Relaxed structures: HgGaAlS3Se

In HgGaAlS3Se, a fraction x of the S atoms was replaced by Te. Every composition used one cell of 7 atoms with 3 of these sites, and the atoms and the lattice relaxed.

HgGaAlS3Se (P1), relaxed in PBEsol+D3(BJ) (SIESTA):
7
Lattice="2.2969 -4.9418 0.001 2.3241 1.1531 4.8663 -6.3502 0.0051 0.0003" pbc="T T T"
Se -2.742 -2.818 0.691
S 0.09 -1.589 1.981
Ga 2.306 -1.859 2.468
S -2.945 0.121 2.827
Al -0.864 -0.326 3.611
S 2.219 -3.247 4.287
Hg 2.305 1.126 4.865

HgGaAlTeS2Se (P1), relaxed in PBEsol (our DFT code):
7
Lattice="2.3936 -5.1571 -0.1203 2.5099 1.3629 5.1224 -6.7435 -0.0532 -0.0395" pbc="T T T"
Hg -0.007 -0.013 0.023
Se -3.131 -2.995 0.65
S 0.161 -1.488 2.134
Ga 2.388 -1.941 2.528
Te -3.127 0.286 2.806
Al -0.767 -0.26 3.81
S 2.418 -3.383 4.316

HgGaAlTeS2Se (P1), relaxed in PBEsol+D3(BJ) (SIESTA):
7
Lattice="2.3445 -5.0659 -0.0775 2.4619 1.2997 5.043 -6.6035 -0.0509 -0.0444" pbc="T T T"
Hg -0.062 -0.004 0.06
Se -2.95 -2.976 0.658
S 0.126 -1.55 2.069
Ga 2.364 -1.929 2.492
Te -3.067 0.309 2.743
Al -0.745 -0.293 3.756
S 2.326 -3.303 4.336

HgGaAlTe2SSe (P1), relaxed in PBEsol (our DFT code):
7
Lattice="2.6105 -5.4295 0.1658 2.5575 1.0667 5.187 -6.9269 0.1391 -0.0606" pbc="T T T"
Se -3.088 -2.927 0.678
Te 0.157 -1.877 2.032
Ga -4.236 -1.952 2.596
S -3.103 -0.016 3.14
Al -1.029 -0.506 3.924
Te 2.575 -3.616 4.786
Hg -1.735 -4.217 5.283

HgGaAlTe3Se (P1), relaxed in r2SCAN (our DFT code):
7
Lattice="2.6622 -5.5565 0.0752 2.6882 1.2211 5.3616 -7.3215 0.0238 -0.0143" pbc="T T T"
Hg 2.643 -5.525 0.082
Se -3.42 -3.13 0.73
Te 0.158 -1.802 2.148
Ga -4.6 -2.159 2.629
Te -3.326 0.091 3.142
Al -0.957 -0.5 4.151
Te 2.654 -3.664 4.822

HgGaAlTe3Se (P1), relaxed in PBEsol (our DFT code):
7
Lattice="2.6179 -5.4705 0.0767 2.6449 1.2003 5.2826 -7.2302 0.009 0.0026" pbc="T T T"
Hg -4.62 -5.409 0.09
Se -3.322 -3.121 0.751
Te 0.113 -1.83 2.083
Ga -4.562 -2.148 2.612
Te -3.306 0.118 3.072
Al -0.953 -0.505 4.095
Te 2.584 -3.586 4.814

HgGaAlTe3Se (P1), relaxed in PBEsol+D3(BJ) (SIESTA):
7
Lattice="2.5437 -5.3601 0.0621 2.5644 1.1861 5.1791 -7.0768 -0.0153 0.0413" pbc="T T T"
Hg -4.525 -5.272 0.12
Se -3.15 -3.101 0.792
Te 0.038 -1.849 1.992
Ga -4.499 -2.143 2.587
Te -3.287 0.14 3.007
Al -0.948 -0.513 4.025
Te 2.454 -3.483 4.774
